Magnetic moments of Ba2LuNi3O7 (Pmmm)

The starting structure is that of Ba2DyCu3O7 (Pmmm), with Cu replaced by Ni, and Dy replaced by Lu. With the Lu_3 pseudopotential, Lu's bonds to O and F come out up to about 1% shorter than in all-electron runs with the same functional, and volumes up to 4% smaller.

VASP relaxed the atoms and the lattice in PBE+U, with PBE PAW potentials (O, Ni_pv, Ba_sv_GW, Lu_3), a 520 eV cutoff, Gaussian smearing of 0.05 eV, U = 6.2 eV on Ni d and 6×6×2 k-points along the computed cell's own vectors. r2SCAN was run once at that geometry, with no U, from the same starting spins. The spins are collinear and spin–orbit coupling is left out, so no moment has an orbital part. An atom's moment is the part within a sphere round it, so the atoms' moments needn't add up to the cell's. In a test, such moments on V to Ni lay typically 0.2 to 0.4 μB from measured ordered moments. In a test, a search of spin orders like the one below ended with antiparallel spins for three in four known antiferromagnets, and with parallel ones for seven in eight ferromagnets.

Computing times, on virtual CPUs of a shared Intel Xeon server
Method | k-points | Work | Runs | Total CPU time
PBE+U (VASP) | 6×6×2 | 1 cell of 13 atoms, relaxed | 23 | 27 h
r2SCAN (VASP) | 6×6×2 | 1 cell of 13 atoms, fixed geometry | 1 | 42 min
A total includes any relaxation, mostly from another method's geometry, and further runs for band edges, spin states, other properties or references, whose cells and meshes can differ.

In a metal, r2SCAN tends to overstate moments. The PBE+U formation energy is against the pure elements, each relaxed by the same method but with no U on Ni. It includes the fitted corrections of Wang et al. (2021) that the Materials Project uses: −0.687 eV for each O and −2.541 eV for each Ni. In a test on known compounds, such values lay typically 0.05 eV per atom from measured enthalpies, and over 0.18 in one case of ten. It doesn't show whether the crystal is stable against other compounds.

Property | Method and value
Net spin moment of the 13-atom cell | PBE+U gives 5.00 μB, r2SCAN gives 4.98 μB
Formation energy | PBE+U gives −2.235 eV/atom
Volume | PBE+U gives 13.39 Å³ per atom

In PBE+U the state given has parallel spins, and no gap or one of under 0.1 eV. Its spins started with sizes of 3 μB on Ni. The crystal was first relaxed from a start with parallel spins, and two other patterns of signs were then tried at that geometry. The first state is the one given. The nearest other had antiparallel spins that cancel, and lay 5 meV per atom of Ni above it. So small a difference leaves the true order open. The relaxation kept the symmetry of the atoms and their starting spins. Any distortions of under 0.02 Å were then averaged out.

The crystal is orthorhombic, Pmmm (No. 47), with a = 3.841 Å, b = 3.962 Å, c = 11.434 Å. These and the sites are of the conventional cell, and the computed one has 13 atoms.

Element | Site | Position | Spin moment in PBE+U (μB) | Spin moment in r2SCAN (μB)
O | 2t | 1/2, 1/2, 0.3358 | 0.04 | 0.17
O | 2r | 0, 1/2, 0.1194 | −0.01 | 0.06
O | 1d | 1/2, 0, 1/2 | −0.06 | −0.01
O | 2s | 1/2, 0, 0.1206 | −0.01 | 0.06
Ni | 2t | 1/2, 1/2, 0.1551 | 1.68 | 1.50
Ni | 1h | 1/2, 1/2, 1/2 | 1.58 | 1.28
Ba | 2q | 0, 0, 0.3157 | 0.00 | 0.00
Lu | 1a | 0, 0, 0 | 0.01 | 0.00